Relaxed structures: TaSiTe

Sheets with different numbers of (001) layers were taken from layered TaSiTe, stacked as in the bulk. Indices refer to the conventional cell of the ordered crystal (P4/nmm). Each sheet stands free in vacuum, and its atoms and in-plane lattice relaxed.

TaSiTe (P4/nmm), relaxed in rVV10:
{"group": "P4/nmm", "origin": 2, "cell": {"a": 3.556, "c": 10.289}, "sites": [["Si", "2a", 0.25, 0.75, 0], ["Ta", "2c", 0.25, 0.25, 0.8087], ["Te", "2c", 0.25, 0.25, 0.3375]]}

A sheet of TaSiTe (P4/nmm), 1 layer, relaxed in r2SCAN+D3(BJ):
6
Lattice="3.514 0 0 0 3.514 0 0 0 19.9453" pbc="T T F"
Te 1.757 0 6.567
Ta 0 1.757 8.022
Si 0 0 9.973
Si 1.757 1.757 9.973
Ta 1.757 0 11.923
Te 0 1.757 13.378

A sheet of TaSiTe (P4/nmm), 1 layer, relaxed in rVV10:
6
Lattice="3.5577 0 0 0 3.5577 0 0 0 19.9453" pbc="T T F"
Te 1.779 0 6.505
Ta 0 1.779 8.002
Si 0 0 9.973
Si 1.779 1.779 9.973
Ta 1.779 0 11.944
Te 0 1.779 13.44

A sheet of TaSiTe (P4/nmm), 2 layers, relaxed in r2SCAN+D3(BJ):
12
Lattice="3.5118 0 0 0 3.5118 0 0 0 30.2333" pbc="T T F"
Te 1.756 0 6.66
Ta 0 1.756 8.118
Si 0 0 10.068
Si 1.756 1.756 10.068
Ta 1.756 0 12.015
Te 0 1.756 13.469
Te 1.756 0 16.764
Ta 0 1.756 18.218
Si 0 0 20.166
Si 1.756 1.756 20.166
Ta 1.756 0 22.116
Te 0 1.756 23.573

A sheet of TaSiTe (P4/nmm), 2 layers, relaxed in rVV10:
12
Lattice="3.5568 0 0 0 3.5568 0 0 0 30.2333" pbc="T T F"
Te 1.778 0 6.51
Ta 0 1.778 8.008
Si 0 0 9.979
Si 1.778 1.778 9.979
Ta 1.778 0 11.948
Te 0 1.778 13.449
Te 1.778 0 16.785
Ta 0 1.778 18.286
Si 0 0 20.254
Si 1.778 1.778 20.254
Ta 1.778 0 22.225
Te 0 1.778 23.723

A sheet of TaSiTe (P4/nmm), 3 layers, relaxed in r2SCAN+D3(BJ):
18
Lattice="3.5113 0 0 0 3.5113 0 0 0 40.5213" pbc="T T F"
Te 1.756 0 6.759
Ta 0 1.756 8.216
Si 0 0 10.166
Si 1.756 1.756 10.166
Ta 1.756 0 12.113
Te 0 1.756 13.566
Te 1.756 0 16.86
Ta 0 1.756 18.314
Si 0 0 20.261
Si 1.756 1.756 20.261
Ta 1.756 0 22.207
Te 0 1.756 23.661
Te 1.756 0 26.955
Ta 0 1.756 28.408
Si 0 0 30.355
Si 1.756 1.756 30.355
Ta 1.756 0 32.305
Te 0 1.756 33.762

A sheet of TaSiTe (P4/nmm), 3 layers, relaxed in rVV10:
18
Lattice="3.5568 0 0 0 3.5568 0 0 0 40.5213" pbc="T T F"
Te 1.778 0 6.515
Ta 0 1.778 8.013
Si 0 0 9.984
Si 1.778 1.778 9.984
Ta 1.778 0 11.953
Te 0 1.778 13.453
Te 1.778 0 16.791
Ta 0 1.778 18.292
Si 0 0 20.261
Si 1.778 1.778 20.261
Ta 1.778 0 22.229
Te 0 1.778 23.73
Te 1.778 0 27.068
Ta 0 1.778 28.568
Si 0 0 30.537
Si 1.778 1.778 30.537
Ta 1.778 0 32.508
Te 0 1.778 34.007
